Relaxed structures: Y2Cu2Ga

One point defect at a time was put into Y2Cu2Ga: Y vacancy; Ga-on-Y antisite; Y interstitial. The perfect cell has 35 atoms. Its lattice was held, and the atoms relaxed.

Y2Cu2Ga (C2/m), relaxed in r2SCAN:
{"group": "C2/m", "cell": {"a": 6.872, "b": 8.574, "c": 4.183, "beta": 127.5}, "sites": [["Cu", "4i", 0.232, 0.5, 0.7318], ["Ga", "2c", 0, 0, 0.5], ["Y", "4g", 0, 0.3004, 0]]}

Y2Cu2Ga (C2/m), relaxed in PBEsol:
{"group": "C2/m", "cell": {"a": 6.823, "b": 8.481, "c": 4.122, "beta": 127.17}, "sites": [["Cu", "4i", 0.2317, 0.5, 0.7315], ["Ga", "2c", 0, 0, 0.5], ["Y", "4g", 0, 0.3004, 0]]}

A neutral Y vacancy in Y2Cu2Ga (C2/m), 35-atom cell, relaxed in r2SCAN:
{"group": "C2", "cell": {"a": 16.884, "b": 8.574, "c": 9.986, "beta": 108.75}, "sites": [["Cu", "4c", 0.0061, 0.5043, 0.2511], ["Cu", "4c", 0.0645, 0.9999, 0.4701], ["Cu", "4c", 0.0672, 0.9895, 0.9681], ["Cu", "4c", 0.1372, 0.5048, 0.1884], ["Cu", "4c", 0.1485, 0.5015, 0.6819], ["Cu", "4c", 0.2043, 0.0056, 0.8987], ["Cu", "4c", 0.219, 0.0023, 0.388], ["Ga", "2b", 0, 0.4971, 0.5], ["Ga", "4c", 0.0731, 0.9816, 0.2216], ["Ga", "4c", 0.1459, 0.5109, 0.9316], ["Ga", "4c", 0.2131, 0.9989, 0.6444], ["Y", "2a", 0, 0.6688, 0], ["Y", "4c", 0.0638, 0.2067, 0.7381], ["Y", "4c", 0.0763, 0.8015, 0.7213], ["Y", "4c", 0.1428, 0.6995, 0.4313], ["Y", "4c", 0.1448, 0.299, 0.4493], ["Y", "4c", 0.197, 0.2103, 0.1386], ["Y", "4c", 0.2166, 0.8004, 0.139]]}

A neutral Y vacancy in Y2Cu2Ga (C2/m), 35-atom cell, relaxed in PBEsol:
{"group": "C2", "cell": {"a": 16.824, "b": 8.481, "c": 9.876, "beta": 109.22}, "sites": [["Cu", "4c", 0.0059, 0.5042, 0.2503], ["Cu", "4c", 0.0647, 0.0005, 0.4705], ["Cu", "4c", 0.0679, 0.9904, 0.9681], ["Cu", "4c", 0.1365, 0.5037, 0.1879], ["Cu", "4c", 0.1487, 0.502, 0.6819], ["Cu", "4c", 0.2039, 0.0053, 0.8992], ["Cu", "4c", 0.2193, 0.0021, 0.3887], ["Ga", "2b", 0, 0.497, 0.5], ["Ga", "4c", 0.073, 0.9829, 0.2216], ["Ga", "4c", 0.1457, 0.5102, 0.9322], ["Ga", "4c", 0.2133, 0.9981, 0.6452], ["Y", "2a", 0, 0.672, 0], ["Y", "4c", 0.0642, 0.2067, 0.737], ["Y", "4c", 0.0756, 0.8015, 0.7203], ["Y", "4c", 0.143, 0.6996, 0.4317], ["Y", "4c", 0.1448, 0.2987, 0.448], ["Y", "4c", 0.1984, 0.2097, 0.1392], ["Y", "4c", 0.2168, 0.7996, 0.1399]]}

A neutral Ga-on-Y antisite in Y2Cu2Ga (C2/m), 35-atom cell, relaxed in r2SCAN:
{"group": "C2", "cell": {"a": 16.884, "b": 8.574, "c": 9.986, "beta": 108.75}, "sites": [["Cu", "4c", 0.0049, 0.4995, 0.2452], ["Cu", "4c", 0.0645, 0.9987, 0.4696], ["Cu", "4c", 0.066, 0.0089, 0.9687], ["Cu", "4c", 0.1332, 0.5009, 0.1829], ["Cu", "4c", 0.1479, 0.4994, 0.6822], ["Cu", "4c", 0.2062, 0.0041, 0.8982], ["Cu", "4c", 0.2196, 0.0003, 0.3879], ["Ga", "2a", 0, 0.2992, 0], ["Ga", "2b", 0, 0.4989, 0.5], ["Ga", "4c", 0.074, 0.9759, 0.2246], ["Ga", "4c", 0.1469, 0.516, 0.9311], ["Ga", "4c", 0.2152, 0.9966, 0.6452], ["Y", "2a", 0, 0.6832, 0], ["Y", "4c", 0.0668, 0.2053, 0.7391], ["Y", "4c", 0.0751, 0.8015, 0.721], ["Y", "4c", 0.1437, 0.6954, 0.4334], ["Y", "4c", 0.1439, 0.2957, 0.4473], ["Y", "4c", 0.1978, 0.2103, 0.1371], ["Y", "4c", 0.2136, 0.801, 0.139]]}

A neutral Ga-on-Y antisite in Y2Cu2Ga (C2/m), 35-atom cell, relaxed in PBEsol:
{"group": "C2", "cell": {"a": 16.824, "b": 8.481, "c": 9.876, "beta": 109.22}, "sites": [["Cu", "4c", 0.0048, 0.4993, 0.2451], ["Cu", "4c", 0.0648, 0.9994, 0.4703], ["Cu", "4c", 0.0672, 0.0081, 0.9681], ["Cu", "4c", 0.1334, 0.5, 0.1829], ["Cu", "4c", 0.1483, 0.5001, 0.6816], ["Cu", "4c", 0.2055, 0.0036, 0.8986], ["Cu", "4c", 0.2199, 0.0002, 0.3886], ["Ga", "2a", 0, 0.2954, 0], ["Ga", "2b", 0, 0.4989, 0.5], ["Ga", "4c", 0.0736, 0.9788, 0.2233], ["Ga", "4c", 0.1466, 0.5151, 0.9313], ["Ga", "4c", 0.2151, 0.9969, 0.6456], ["Y", "2a", 0, 0.6832, 0], ["Y", "4c", 0.0675, 0.2055, 0.7364], ["Y", "4c", 0.0746, 0.8014, 0.7209], ["Y", "4c", 0.1435, 0.6969, 0.4335], ["Y", "4c", 0.1437, 0.2962, 0.4447], ["Y", "4c", 0.1998, 0.2094, 0.1372], ["Y", "4c", 0.2139, 0.8005, 0.1399]]}

A neutral Y interstitial in Y2Cu2Ga (C2/m), 35-atom cell, relaxed in r2SCAN:
36
Lattice="0 0 -8.574 2.0915 8.1786 -4.287 8.3661 -5.4524 0" pbc="T T T"
Y 4.183 5.468 -11.29
Y 5.701 2.656 -10.495
Ga 8.366 2.744 -10.528
Y 2.055 2.748 -10.366
Ga 1.992 0.017 -8.824
Cu 8.423 -3.737 -8.687
Cu 4.152 -1.315 -8.661
Cu 8.369 -1.315 -8.659
Ga 6.246 0.066 -8.693
Cu 4.073 1.377 -8.664
Cu 4.122 4.088 -8.69
Ga 6.264 5.414 -8.733
Ga 2.102 5.523 -8.733
Cu 8.345 1.465 -8.495
Cu 8.388 4.02 -8.493
Y 6.127 2.758 -7.097
Y 2.205 2.836 -7.016
Y 6.261 -2.676 -6.906
Y 0.574 0.101 -6.208
Y 8.389 -0.154 -6.125
Y 4.219 0.011 -6.079
Y 4.184 5.468 -6.072
Y 8.367 2.742 -4.73
Ga 4.283 2.741 -4.536
Ga 8.395 -2.76 -4.406
Cu 6.271 -1.378 -4.372
Cu 2.153 -1.33 -4.403
Cu 6.217 1.044 -4.4
Cu 2.2 1.382 -4.377
Cu 2.122 4.073 -4.374
Cu 6.222 4.411 -4.416
Cu 2.145 6.525 -4.418
Y 0.148 0.001 -2.811
Y 4.069 -0.077 -2.729
Y 8.38 -0.016 -2.619
Y 6.252 -2.539 -1.838

A neutral Y interstitial in Y2Cu2Ga (C2/m), 35-atom cell, relaxed in PBEsol:
36
Lattice="0 0 -8.4808 2.0611 8.1554 -4.2404 8.2445 -5.4369 0" pbc="T T T"
Y 4.122 5.453 -11.157
Ga 8.245 2.734 -10.481
Y 5.597 2.655 -10.364
Y 2.018 2.739 -10.253
Ga 1.966 0.01 -8.732
Cu 8.3 -3.758 -8.581
Cu 4.093 -1.333 -8.556
Cu 8.243 -1.326 -8.565
Ga 6.155 0.069 -8.612
Cu 3.994 1.382 -8.552
Cu 4.041 4.076 -8.582
Ga 6.185 5.387 -8.643
Ga 2.06 5.519 -8.643
Cu 8.222 1.474 -8.417
Cu 8.267 3.995 -8.417
Y 6.017 2.751 -7.027
Y 2.141 2.836 -6.921
Y 6.179 -2.663 -6.838
Y 8.259 -0.14 -6.059
Y 0.588 0.096 -6.124
Y 4.165 0.012 -6.013
Y 4.122 5.453 -5.998
Y 8.244 2.735 -4.753
Ga 4.218 2.741 -4.491
Ga 8.273 -2.755 -4.372
Cu 6.184 -1.36 -4.324
Cu 2.142 -1.326 -4.341
Cu 6.128 1.072 -4.341
Cu 2.19 1.369 -4.312
Cu 2.09 4.084 -4.316
Cu 6.134 4.37 -4.345
Cu 2.11 6.536 -4.345
Y 0.166 -0.001 -2.787
Y 4.042 -0.084 -2.681
Y 8.249 -0.023 -2.598
Y 6.168 -2.546 -1.819
